Co2Cu7P3 (P-3c1)

The starting structure is that of Cu3As (P-3c1), with the Cu on one of its sites replaced by Co, and As replaced by P.

Method
VASP relaxed the atoms and the lattice in PBE, with PBE PAW potentials (P, Co, Cu), a 520 eV cutoff, Gaussian smearing of 0.1 eV and 5×5×4 k-points along the computed cell's own vectors. The spins are collinear and spin–orbit coupling is left out, so no moment has an orbital part. An atom's moment is the part within a sphere round it, so the atoms' moments needn't add up to the cell's.

Computing times, on virtual CPUs of a shared Intel Xeon server
Method | k-points | Work | Runs | Total CPU time
PBE (VASP) | 5×5×4 | 1 cell of 24 atoms, relaxed | 7 | 4.2 h
A total includes any relaxation, mostly from another method's geometry, and further runs for band edges, spin states, other properties or references, whose cells and meshes can differ.

A machine-learned potential finds that the relaxed structure, once disturbed, distorts and gains about 33 meV per atom or more. The PBE formation energy is against the pure elements, each relaxed by the same method, and has no fitted corrections. In a test on known compounds, such values lay typically 0.05 eV per atom from measured enthalpies, and over 0.18 in one case of ten. It doesn't show whether the crystal is stable against other compounds.

Structure
The crystal is trigonal (P-3c1). Its 24-atom cell in fractional coordinates:
a, b, c = 6.606, 6.606, 7.961 Å; α, β, γ = 90°, 90°, 120°
P 0.3497 0 0.25
P 0 0.3497 0.25
P 0.6503 0.6503 0.25
P 0.6503 0 0.75
P 0 0.6503 0.75
P 0.3497 0.3497 0.75
Co 0.3333 0.6667 0.189
Co 0.6667 0.3333 0.311
Co 0.6667 0.3333 0.811
Co 0.3333 0.6667 0.689
Cu 0 0 0
Cu 0 0 0.5
Cu 0.6989 0.1049 0.0643
Cu 0.8951 0.594 0.0643
Cu 0.406 0.3011 0.0643
Cu 0.594 0.8951 0.4357
Cu 0.3011 0.406 0.4357
Cu 0.1049 0.6989 0.4357
Cu 0.3011 0.8951 0.9357
Cu 0.1049 0.406 0.9357
Cu 0.594 0.6989 0.9357
Cu 0.406 0.1049 0.5643
Cu 0.6989 0.594 0.5643
Cu 0.8951 0.3011 0.5643

Spin moments in μB, in the same order of atoms:
PBE: 0.00 0.00 0.00 0.00 0.00 0.00 0.00 0.00 0.00 0.00 0.00 0.00 0.00 0.00 0.00 0.00 0.00 0.00 0.00 0.00 0.00 0.00 0.00 0.00

Results
Property | Method and value
Net spin moment of the 24-atom cell | PBE gives 0.00 μB
Formation energy | PBE gives −0.029 eV/atom
Volume | PBE gives 12.54 Å³ per atom

In PBE the state given has no atom with a moment of 0.1 μB or more, and no gap or one of under 0.1 eV. Its spins started with sizes of 2.5 μB on Co. The crystal was first relaxed from a start with parallel spins, and two other patterns of signs were then tried at that geometry. Both ended with much the same moments as the first. An order that wasn't tried may lie lower. The relaxation kept the symmetry of the atoms and their starting spins. Any distortions of under 0.02 Å were then averaged out.